Hexagonal Ti2NI from first principles

Ti2NI was built from Ti2NBr (P-6m2; itself made from TiS by substitution) by replacing Br by I.

How was it computed?
Structure relaxed by PBE in the program Quantum ESPRESSO. Relaxed separately: the machine-learned potential PET-OMAD-S and PBEsol (VASP).

Computing times, on virtual CPUs of a shared server
Method | k-points | One run
PBE (Quantum ESPRESSO) | 13×13×5 | 68 s on 1 CPU
PBEsol (VASP) | 13×13×5 | not given
MS2 (VASP) | 13×13×5 | not given
PET-OMAD-S | n/a | under 1 s on 1 CPU
One run is the wall time to compute the 4-atom cell from scratch, at fixed geometry with those k-points, plus any analysis of its bands, orbitals and charges, which differs between methods.

The density of states is a broadened average over interpolated bands, and can be 20% or more from the value at the Fermi level itself. The formation energy's elemental references include the I2 molecule. The Fermi velocity is from interpolated bands, which at times puts it 10 to 20% too low.

Where are the atoms?
The crystal is hexagonal (P-6m2). Its primitive cell in POSCAR format:
Ti2NI
1.0
3.2373 0 0
-1.6187 2.8036 0
0 0 6.8587
N Ti I
1 2 1
Direct
0 0 0
0.6667 0.3333 0.8206
0.6667 0.3333 0.1794
0.3333 0.6667 0.5

What does the calculation predict?
Property | PBE | PET-OMAD-S | PBEsol
Formation energy (eV/atom) | −0.478 | −0.742 | −0.681
Volume per atom (Å³) | 15.56 | 14.95 | 14.87
Bulk modulus (GPa) | n/a | 128 | n/a
Density of states at E_F (states/eV per atom) | 0.80 | n/a | 0.70
Mean Fermi velocity (10⁵ m/s) | 2.2 | n/a | 2.4

It has no band gap in PBE, and the states at the Fermi level are mainly Ti d.

What is known of its stability?
At 0 K, PET-OMAD-S finds no imaginary vibration in a supercell of 16 atoms.